Crystal record: CuMnAs2O7 (C2)

The starting structure is that of LiFeAs2O7 (C2), with Fe replaced by Mn, and Li replaced by Cu.

VASP relaxed the atoms and the lattice in PBE+U, with PBE PAW potentials (O, Mn_pv, Cu, As), a 520 eV cutoff, Gaussian smearing of 0.05 eV, U = 3.9 eV on Mn d and 4×4×3 k-points along the computed cell's own vectors. r2SCAN was run once at that geometry, with no U, from the same starting spins. The spins are collinear and spin–orbit coupling is left out, so no moment has an orbital part. An atom's moment is the part within a sphere round it, so the atoms' moments needn't add up to the cell's. In a test, such moments on V to Ni lay typically 0.2 to 0.4 μB from measured ordered moments. In a test, a search of spin orders like the one below ended with antiparallel spins for three in four known antiferromagnets, and with parallel ones for seven in eight ferromagnets.

Computing times, on virtual CPUs of a shared server
Method | k-points | Work | Runs | Total CPU time
PBE+U (VASP) | 4×4×3 | 1 cell of 22 atoms, relaxed | 11 | 3.1 h
r2SCAN (VASP) | 4×4×3 | 1 cell of 22 atoms, fixed geometry | 1 | 62 min
A total includes any relaxation, mostly from another method's geometry, and further runs for band edges, spin states, other properties or references, whose cells and meshes can differ.

The PBE+U formation energy is against the pure elements, each relaxed by the same method but with no U on Mn. It includes the fitted corrections of Wang et al. (2021) that the Materials Project uses: −0.687 eV for each O and −1.668 eV for each Mn. In a test on known compounds, such values lay typically 0.05 eV per atom from measured enthalpies, and over 0.18 in one case of ten. It doesn't show whether the crystal is stable against other compounds.

The crystal is monoclinic (C2). Its 22-atom cell in fractional coordinates:
a, b, c = 5.571, 5.571, 9.838 Å; α, β, γ = 100.6°, 100.6°, 102.23°
O 0.2538 0.2819 0.403
O 0.7181 0.7462 0.097
O 0.9656 0.6436 0.3807
O 0.3564 0.0344 0.1193
O 0.9199 0.2881 0.1334
O 0.7119 0.0801 0.3666
O 0.3927 0.6073 0.25
O 0.2538 0.2819 0.903
O 0.7181 0.7462 0.597
O 0.9656 0.6436 0.8807
O 0.3564 0.0344 0.6193
O 0.9199 0.2881 0.6334
O 0.7119 0.0801 0.8666
O 0.3927 0.6073 0.75
Mn 0.0066 0.9934 0
Mn 0.0066 0.9934 0.5
Cu 0.627 0.373 0
Cu 0.627 0.373 0.5
As 0.1173 0.4541 0.2966
As 0.5459 0.8827 0.2034
As 0.1173 0.4541 0.7966
As 0.5459 0.8827 0.7034

Spin moments in μB, in the same order of atoms:
PBE+U: 0.04 −0.04 0.00 0.00 −0.05 0.05 0.00 −0.04 0.04 0.00 0.00 0.05 −0.05 0.00 4.48 −4.48 −0.51 0.51 −0.01 0.01 0.01 −0.01
r2SCAN: 0.02 −0.02 −0.01 0.01 −0.04 0.04 0.00 −0.02 0.02 0.01 −0.01 0.04 −0.04 0.00 4.34 −4.34 −0.54 0.54 −0.01 0.01 0.01 −0.01

Property | Method and value
Net spin moment of the 22-atom cell | PBE+U gives 0.00 μB, r2SCAN gives 0.00 μB
Formation energy | PBE+U gives −1.614 eV/atom
Volume | PBE+U gives 12.97 Å³ per atom

In PBE+U the state given has antiparallel spins that cancel, and a gap at the computed k-points. Its spins started with sizes of 5 μB on Mn and 1 μB on Cu. The cell was doubled to hold this order. The crystal was first relaxed from a start with parallel spins, and two other patterns of signs were then tried at that geometry. The lower lay 38 meV per atom of Cu or Mn below the first state, so it was relaxed in its turn and is the one given. The first had parallel spins, with a net moment of 10.77 μB for this cell. An order that wasn't tried may lie lower. The relaxation kept the symmetry of the atoms and their starting spins. Any distortions of under 0.02 Å were then averaged out.